Crystal record: Ta3NbSn2O12 (P1)

Ta3NbSn2O12 was modelled from Ta2SnO6 (Cc) by replacing 25% of the Ta by Nb in an ordered pattern.

Method
Structure relaxed by HSE06 in our DFT code. Relaxed separately: r2SCAN (our DFT code) and the hybrid PBEsol0+SOC (our DFT code).

Computing times, on virtual CPUs of a shared AMD EPYC server
Method | k-points | One run
HSE06 (our DFT code) | 5×5×4 | 3.1 min on 4 CPUs
r2SCAN (our DFT code) | 5×5×4 | 3 min on 1 CPU
r2SCAN+D3(BJ) (our DFT code) | 5×5×4 | 94 s on 1 CPU
TASK (GPAW) | 5×5×4 | not given
PBEsol0+SOC (our DFT code) | 3×3×3 | 2.9 min on 12 CPUs
One run is the wall time to compute the 18-atom cell from scratch, at fixed geometry with those k-points, plus any analysis of its bands, orbitals and charges, which differs between methods. Semilocal runs correct the energies, forces and stresses of PBEsol0+SOC (our DFT code) for a coarse k-mesh, and a single run's time leaves them out.

The PBEsol0+SOC k-mesh misses a band edge, which was reached by a step of 0.08 eV along the r2SCAN bands. PBEsol0 is a global hybrid on PBEsol.

Structure
The crystal is triclinic (P1). Its primitive cell in fractional coordinates:
a, b, c = 8.96, 8.966, 5.571 Å; α, β, γ = 91.49°, 91.55°, 31.51°
O 0.9941 0.1527 0.3378
O 0.1532 0.9929 0.8361
O 0.6822 0.6057 0.6616
O 0.6085 0.6796 0.1619
O 0.1609 0.2772 0.0917
O 0.2796 0.158 0.5931
O 0.8389 0.7238 0.3853
O 0.7218 0.8388 0.8855
O 0.3193 0.3915 0.8174
O 0.3913 0.3202 0.3172
O 0.0072 0.8452 0.144
O 0.8447 0.0074 0.6453
Sn 0.7701 0.2243 0.9782
Sn 0.2253 0.7684 0.4825
Nb 0.9211 0.4137 0.4037
Ta 0.41 0.9295 0.9033
Ta 0.0733 0.5838 0.0762
Ta 0.5836 0.0724 0.5747

Properties
Property | Method and value
Band gap (eV) | HSE06 gives 2.91, r2SCAN gives 2.21, PBEsol0+SOC gives 3.46
Formation energy (eV/atom) | HSE06 gives −2.545, r2SCAN gives −2.704
Volume per atom (Å³) | HSE06 gives 12.99, r2SCAN gives 12.99, PBEsol0+SOC gives 12.63
Harmonic-mean hole mass (m_e) | r2SCAN gives 1.11

In HSE06 the gap is nearly direct.

Stability
At 0 K, PBEsol in our DFT code finds no imaginary vibration at the zone centre.